Relaxed structures: InGaSSe

In a sheet of InGaSSe, every In atom was replaced by Na or Tl. Each began in the structure of InGaSSe, and the atoms and the in-plane lattice relaxed within its symmetry.

A sheet of InGaSSe, relaxed in PBE (GPAW):
4
Lattice="3.846 0 0 -1.923 3.3308 0 0 0 18.037" pbc="T T F"
Se 0 2.221 6.502
In 1.923 1.11 7.898
Ga 1.923 1.11 10.542
S 0 2.221 11.548

A sheet of InGaSSe, relaxed in r2SCAN+D4 (VASP):
4
Lattice="3.7873 0 0 -1.8937 3.2799 0 0 0 18.037" pbc="T T F"
Se 0 2.187 6.522
In 1.894 1.093 7.916
Ga 1.894 1.093 10.533
S 0 2.187 11.519

A sheet of InGaSSe, relaxed in BLYP (SIESTA):
4
Lattice="3.9877 0 0 -1.9939 3.4535 0 0 0 18.037" pbc="T T F"
Se 0 2.302 6.489
In 1.994 1.151 7.872
Ga 1.994 1.151 10.566
S 0 2.302 11.564

A sheet of NaGaSSe, unstable to distortion according to a learned potential, relaxed in PBE (GPAW):
4
Lattice="3.5267 0 0 -1.7633 3.0542 0 0 0 18.2252" pbc="T T F"
Se 0 2.036 5.812
Na 1.763 1.018 7.886
Ga 1.763 1.018 10.984
S 0 2.036 12.176

A sheet of NaGaSSe, unstable to distortion according to a learned potential, relaxed in r2SCAN+D4 (VASP):
4
Lattice="3.4659 0 0 -1.7329 3.0015 0 0 0 18.2252" pbc="T T F"
Se 0 2.001 5.852
Na 1.733 1.001 7.918
Ga 1.733 1.001 10.963
S 0 2.001 12.126

A sheet of NaGaSSe, unstable to distortion according to a learned potential, relaxed in BLYP (SIESTA):
4
Lattice="3.7931 0 0 -1.8966 3.2849 0 0 0 18.2252" pbc="T T F"
Se 0 2.19 5.999
Na 1.897 1.095 7.857
Ga 1.897 1.095 10.943
S 0 2.19 12.059

A sheet of TlGaSSe, relaxed in PBE (GPAW):
4
Lattice="3.8923 0 0 -1.9461 3.3708 0 0 0 18.0791" pbc="T T F"
Se 0 2.247 6.464
Tl 1.946 1.124 7.938
Ga 1.946 1.124 10.588
S 0 2.247 11.565

A sheet of TlGaSSe, relaxed in r2SCAN+D4 (VASP):
4
Lattice="3.8184 0 0 -1.9092 3.3069 0 0 0 18.0791" pbc="T T F"
Se 0 2.205 6.478
Tl 1.909 1.102 7.963
Ga 1.909 1.102 10.575
S 0 2.205 11.539

A sheet of TlGaSSe, relaxed in BLYP (SIESTA):
4
Lattice="4.0627 0 0 -2.0313 3.5184 0 0 0 18.0791" pbc="T T F"
Se 0 2.346 6.426
Tl 2.031 1.173 7.898
Ga 2.031 1.173 10.641
S 0 2.346 11.59

A sheet of NaGaSSe, held on the lattice of InGaSSe, relaxed in PBE (GPAW):
4
Lattice="3.8462 0 0 -1.9231 3.3309 0 0 0 18.037" pbc="T T F"
Se 0 2.221 5.964
Na 1.923 1.11 7.752
Ga 1.923 1.11 10.875
S 0 2.221 11.899

A sheet of NaGaSSe, held on the lattice of InGaSSe, relaxed in r2SCAN+D4 (VASP):
4
Lattice="3.787 0 0 -1.8935 3.2797 0 0 0 18.037" pbc="T T F"
Se 0 2.186 6.006
Na 1.894 1.093 7.798
Ga 1.894 1.093 10.843
S 0 2.186 11.843

A sheet of NaGaSSe, held on the lattice of InGaSSe, relaxed in BLYP (SIESTA):
4
Lattice="3.9877 0 0 -1.9939 3.4535 0 0 0 18.037" pbc="T T F"
Se 0 2.302 6.027
Na 1.994 1.151 7.713
Ga 1.994 1.151 10.86
S 0 2.302 11.889
